Relaxed structures: Cs3Y3N2

One point defect at a time was put into Cs3Y3N2: Y vacancy; Cs vacancy. The perfect cell has 24 atoms. Its lattice was held, and the atoms relaxed.

Cs3Y3N2 (P-62m), relaxed in PBE (VASP):
{"group": "P-62m", "cell": {"a": 7.059, "c": 7.444}, "sites": [["Cs", "3g", 0, 0.3157, 0.5], ["N", "2e", 0, 0, 0.1829], ["Y", "3f", 0, 0.7459, 0]]}

A neutral Cs vacancy in Cs3Y3N2 (P-62m), 24-atom cell, relaxed in PBE (VASP):
23
Lattice="3.5295 6.1132 7.4442 7.059 0 -7.4442 -3.5295 6.1132 -7.4442" pbc="T T T"
N 3.644 5.916 -12.408
Y 4.531 4.378 -11.093
Y 1.847 5.939 -11.074
Y 4.522 7.483 -11.074
N 3.62 5.957 -9.704
Cs 2.609 3.999 -7.365
Cs 5.821 5.853 -7.365
Cs -1.633 6.524 -7.448
Cs 2.475 7.94 -7.449
Cs 5.754 10.789 -7.448
N 3.583 6.021 -5.082
Y 0.831 1.595 -3.752
Y 1.749 6.083 -3.767
Y 8.792 6.191 -3.752
Y 4.446 7.64 -3.767
Y 4.436 4.544 -3.647
N 3.511 6.146 -2.361
Cs 2.265 8.304 -0.121
Cs 2.302 4.283 -0.039
Cs 5.728 6.261 -0.039
N 3.477 6.204 2.269
Y 4.411 4.586 3.573
N 3.57 6.043 4.974
